Computed properties of KBaSrLa3Ca6 (I4mm)

This crystal was derived from BaSr2Ca3 (P4/mmm) by replacing 75% of the Sr by La in an ordered pattern, then replacing 50% of the Ba by K in an ordered pattern.

We optimised the atoms and lattice with plane-wave r2SCAN, keeping the symmetry. For comparison we relaxed it with the hybrid HSE06 and PBEsol.

Computing times, on virtual CPUs of a shared AMD EPYC server
Method | k-points | One run
r2SCAN | 5×5×5 | 2.9 min on 1 CPU
PBEsol | 5×5×5 | 1.7 min on 1 CPU
r2SCAN+rVV10+SOC | 5×5×5 | 1.9 min on 8 CPUs
HSE06 | 5×5×5 | 2 min on 16 CPUs
HISS | 5×5×5 | 2 min on 12 CPUs
One run is the wall time to compute the 12-atom cell from scratch, at fixed geometry with those k-points, plus any analysis of its bands, orbitals and charges, which differs between methods.

HSE06 tends to make a metal's bands too wide and its moments too large, so a GGA is often nearer to measurement. The density of states is a broadened average over interpolated bands, and can be 20% or more from the value at the Fermi level itself.

The crystal is tetragonal (I4mm). Its primitive cell in fractional coordinates:
a, b, c = 6.114, 6.114, 15.55 Å; α, β, γ = 101.34°, 101.34°, 90°
Ca 0.2456 0.7456 0.4912
Ca 0.7456 0.2456 0.4912
Ca 0.1007 0.6007 0.2013
Ca 0.6007 0.1007 0.2013
Ca 0.4035 0.9035 0.807
Ca 0.9035 0.4035 0.807
La 0.1783 0.1783 0.3566
La 0.6775 0.6775 0.3551
La 0.3173 0.3173 0.6346
Sr 0.8208 0.8208 0.6416
K 0.0035 0.0035 0.007
Ba 0.503 0.503 0.006

Property | r2SCAN | HSE06 | PBEsol
Formation energy (eV/atom) | 0.120 | 0.107 | 0.136
Volume per atom (Å³) | 46.53 | 47.38 | 43.10
Bulk modulus (GPa) | n/a | n/a | 15
Density of states within 0.4 eV of E_F (states/eV per atom) | 1.35 | 1.10 | 1.46
Shear modulus (GPa) | n/a | n/a | 9
Debye temperature from elasticity (K) | n/a | n/a | 160

It has no band gap in r2SCAN. It has none in HSE06 or HISS either. The machine-learned potential MACE-MPA-0 has no result, as it relaxes the crystal to another structure.

At 0 K, r2SCAN finds no imaginary vibration at the zone centre. In r2SCAN it is unstable against its elements.